Relaxed structures: CoFe

Hydrostatic pressure was applied to CoFe. The atoms and the lattice relaxed at each pressure.

CoFe (Pm-3m), at 1.5 GPa, spin-polarized, relaxed in PBEsol (GPAW):
{"group": "Pm-3m", "cell": {"a": 2.805}, "sites": [["Co", "1a", 0, 0, 0], ["Fe", "1b", 0.5, 0.5, 0.5]]}

CoFe (Pm-3m), at 4.5 GPa, spin-polarized, relaxed in PBEsol (GPAW):
{"group": "Pm-3m", "cell": {"a": 2.793}, "sites": [["Co", "1a", 0, 0, 0], ["Fe", "1b", 0.5, 0.5, 0.5]]}
